Relaxed structures: Sn2GeSiO8

One point defect at a time was put into Sn2GeSiO8: O vacancy (site 2 of 4); O vacancy (site 3 of 4). The perfect cell has 24 atoms. Its lattice was held, and the atoms relaxed.

Sn2GeSiO8 (Cmm2), relaxed in PBE (VASP):
{"group": "Cmm2", "cell": {"a": 6.486, "b": 6.502, "c": 6.068}, "sites": [["Ge", "2a", 0, 0, 0.4886], ["O", "4d", 0.1813, 0.5, 0.0293], ["O", "4d", 0.1936, 0.5, 0.4723], ["O", "4e", 0, 0.1855, 0.7333], ["O", "4e", 0, 0.209, 0.2652], ["Si", "2b", 0, 0.5, 0.2569], ["Sn", "2a", 0, 0, 0.0103], ["Sn", "2b", 0, 0.5, 0.7443]]}

A neutral O vacancy (site 2 of 4) in Sn2GeSiO8 (Cmm2), 24-atom cell, relaxed in PBE (VASP):
23
Lattice="0 6.4862 0 -6.502 0 0 3.251 -3.2431 6.0677" pbc="T T T"
Sn 0 0.011 0.053
O -3.251 0.921 0.228
O 0 2.051 0.206
O 0 4.419 0.169
O -4.577 3.243 1.549
O -1.925 3.243 1.549
O -5.133 -0.048 1.612
O -1.369 -0.048 1.612
Si 0 3.212 1.563
Si -3.251 0.18 1.712
O -3.251 -1.207 2.803
O 0 1.938 2.83
Ge -3.251 3.261 2.914
O 0 4.426 2.867
Ge 0 -0.118 2.981
O -3.251 1.316 2.961
O -1.214 -0.118 4.445
O 1.214 -0.118 4.445
O -2.052 3.296 4.426
O 2.052 3.296 4.426
Sn 0 3.153 4.531
Sn -3.251 -0.063 4.561
Sn 0 0.606 6.056

A neutral O vacancy (site 3 of 4) in Sn2GeSiO8 (Cmm2), 24-atom cell, relaxed in PBE (VASP):
23
Lattice="0 6.4862 0 -6.502 0 0 3.251 -3.2431 6.0677" pbc="T T T"
Sn -6.439 0 0.031
Sn -3.172 3.243 0.031
O -3.281 1.171 0.194
O 0.069 2.06 0.189
O 0.069 4.426 0.189
O -3.281 5.316 0.194
O -1.394 0 1.544
Si 0.106 3.243 1.542
Si -3.245 0 1.596
O -4.553 3.243 1.591
O -1.851 3.243 1.623
O -5.173 0 1.669
O -3.242 -1.242 2.902
Ge -0.153 0 2.875
O -3.242 1.242 2.902
O 0.051 1.984 2.873
O 0.051 4.503 2.873
Ge -3.221 3.243 2.953
O -1.063 0 4.42
O -2.023 3.243 4.425
Sn 0.002 3.243 4.527
O 2.056 3.243 4.457
Sn -3.79 0 4.558
